Relaxed structures: HfSSe

One point defect at a time was put into a sheet of HfSSe: Se-on-S antisite (site 1 of 3); Hf vacancy (next to 1 S and 5 Se). The perfect cell has 27 atoms. Its lattice was held, and the atoms relaxed.

A sheet of HfSSe, relaxed in LDA (GPAW):
27
Lattice="8.1885 7.1085 0 -10.2438 3.5562 0 0 0 16.2099" pbc="T T F"
Se -1.38 1.577 6.534
Se 1.364 3.95 6.541
Se -8.195 3.951 6.541
Se -2.065 5.132 6.534
Se 0.679 7.505 6.541
Se -2.75 8.687 6.534
S -4.766 2.768 6.71
S -5.452 6.323 6.71
S 4.107 6.322 6.71
Hf -6.79 2.378 8.124
Hf -0.706 3.551 8.135
Hf -4.118 4.737 8.137
Hf 5.44 4.735 8.137
Hf -7.475 5.933 8.124
Hf 2.084 5.932 8.124
Hf -1.391 7.106 8.135
Hf 8.168 7.105 8.135
Hf 4.755 8.29 8.137
S -2.744 3.158 9.535
S -6.151 4.345 9.541
S 3.408 4.344 9.541
S -3.429 6.713 9.535
S 6.13 6.712 9.535
S 2.723 7.899 9.541
Se 0.693 1.977 9.706
Se 0.007 5.532 9.706
Se -0.678 9.087 9.706

A sheet of HfSSe, relaxed in PBE (CP2K):
27
Lattice="8.3864 7.2751 0 -10.4895 3.6373 0 0 0 16.2099" pbc="T T F"
Se -1.416 1.613 6.521
Se -8.387 4.042 6.527
Se 1.401 4.043 6.527
Se -2.117 5.251 6.521
Se 0.7 7.68 6.527
Se -2.818 8.888 6.521
S -4.881 2.832 6.712
S -5.582 6.469 6.712
S 4.207 6.47 6.712
Hf -6.949 2.433 8.121
Hf -0.727 3.633 8.141
Hf -4.219 4.846 8.14
Hf 5.569 4.846 8.14
Hf -7.65 6.071 8.121
Hf 2.139 6.071 8.121
Hf -1.428 7.27 8.141
Hf 8.361 7.27 8.141
Hf 4.868 8.483 8.14
S -2.812 3.231 9.538
S -6.293 4.446 9.54
S 3.495 4.446 9.54
S -3.513 6.868 9.538
S 6.276 6.868 9.538
S 2.794 8.084 9.54
Se 0.71 2.023 9.724
Se 0.009 5.661 9.724
Se -0.692 9.298 9.724

A neutral Se-on-S antisite (site 1 of 3) in a sheet of HfSSe, 27-atom cell, relaxed in LDA (GPAW):
27
Lattice="8.1885 7.1085 0 -10.2438 3.5562 0 0 0 16.2099" pbc="T T F"
Se -1.379 1.578 6.521
Se -8.195 3.951 6.527
Se 1.364 3.95 6.527
Se -2.074 5.141 6.54
Se 0.68 7.505 6.533
Se -2.755 8.676 6.54
S -4.767 2.765 6.703
S -5.437 6.326 6.716
S 4.106 6.325 6.703
Hf -6.791 2.38 8.116
Hf -0.705 3.549 8.124
Hf -4.124 4.72 8.132
Hf 5.429 4.749 8.132
Hf -7.478 5.933 8.11
Hf 2.083 5.93 8.116
Hf -1.37 7.11 8.129
Hf 8.168 7.106 8.124
Hf 4.757 8.291 8.131
S -2.736 3.15 9.529
S -6.163 4.343 9.532
S 3.396 4.341 9.532
S 6.134 6.722 9.529
S 2.723 7.899 9.53
Se 0.694 1.977 9.696
Se 0.015 5.524 9.699
Se -3.431 6.713 9.724
Se -0.673 9.097 9.699

A neutral Se-on-S antisite (site 1 of 3) in a sheet of HfSSe, 27-atom cell, relaxed in PBE (CP2K):
27
Lattice="8.3864 7.2751 0 -10.4895 3.6373 0 0 0 16.2099" pbc="T T F"
Se -1.415 1.614 6.504
Se -8.387 4.045 6.512
Se 1.403 4.04 6.512
Se -2.128 5.26 6.528
Se 0.7 7.68 6.514
Se -2.825 8.876 6.528
S -4.882 2.831 6.703
S -5.569 6.472 6.724
S 4.205 6.47 6.703
Hf -6.95 2.434 8.11
Hf -0.722 3.632 8.125
Hf -4.226 4.826 8.139
Hf 5.555 4.862 8.139
Hf -7.652 6.07 8.115
Hf 2.137 6.07 8.11
Hf -1.404 7.274 8.132
Hf 8.365 7.273 8.125
Hf 4.872 8.484 8.129
S -2.802 3.218 9.529
S -6.308 4.439 9.534
S 3.479 4.448 9.534
S 6.28 6.884 9.529
S 2.793 8.084 9.526
Se 0.708 2.023 9.714
Se 0.02 5.653 9.714
Se -3.514 6.868 9.747
Se -0.685 9.31 9.714

A neutral Hf vacancy (next to 1 S and 5 Se) in a sheet of HfSSe, 27-atom cell, relaxed in LDA (GPAW):
26
Lattice="8.1885 7.1085 0 -10.2438 3.5562 0 0 0 16.2099" pbc="T T F"
Se -1.344 1.585 6.407
Se -8.091 3.881 6.474
Se 1.434 4.053 6.474
Se -1.933 5.216 6.531
Se -2.597 8.659 6.531
S -4.793 2.782 6.643
S -5.405 6.332 6.602
S 4.087 6.299 6.643
Hf -3.415 1.185 7.987
Hf -0.712 3.549 8.013
Hf -7.465 5.935 7.965
Hf 8.161 7.104 8.013
Hf -3.998 4.837 8.058
Se -0.693 7.24 8.111
Hf -4.654 8.243 8.058
Hf -6.681 2.541 8.215
Hf 2.245 5.821 8.215
S -2.703 3.14 9.426
S 6.161 6.744 9.426
S 3.477 4.282 9.518
S -6.109 4.428 9.518
S -3.544 6.691 9.509
S 2.772 7.908 9.461
Se 0.752 1.988 9.598
Se 0.089 5.509 9.681
Se -0.61 9.138 9.681

A neutral Hf vacancy (next to 1 S and 5 Se) in a sheet of HfSSe, 27-atom cell, relaxed in PBE (CP2K):
26
Lattice="8.3864 7.2751 0 -10.4895 3.6373 0 0 0 16.2099" pbc="T T F"
Se -1.382 1.62 6.388
Se -8.278 3.969 6.458
Se 1.475 4.152 6.458
Se -1.999 5.303 6.489
Se -2.689 8.884 6.489
S -4.907 2.835 6.648
S -5.54 6.478 6.603
S 4.184 6.457 6.648
Hf -0.741 3.637 7.999
Hf -7.645 6.072 7.967
Hf 8.35 7.261 7.999
Hf 4.888 8.487 7.995
Hf -4.088 4.962 8.062
Se -0.683 7.414 8.131
Hf -4.756 8.424 8.062
Hf -6.827 2.616 8.224
Hf 2.32 5.947 8.224
S -2.764 3.221 9.426
S 6.316 6.895 9.426
S 3.562 4.383 9.527
S -6.255 4.529 9.527
S -3.674 6.837 9.535
S 2.842 8.093 9.462
Se 0.763 2.033 9.6
Se 0.114 5.639 9.706
Se -0.603 9.357 9.706
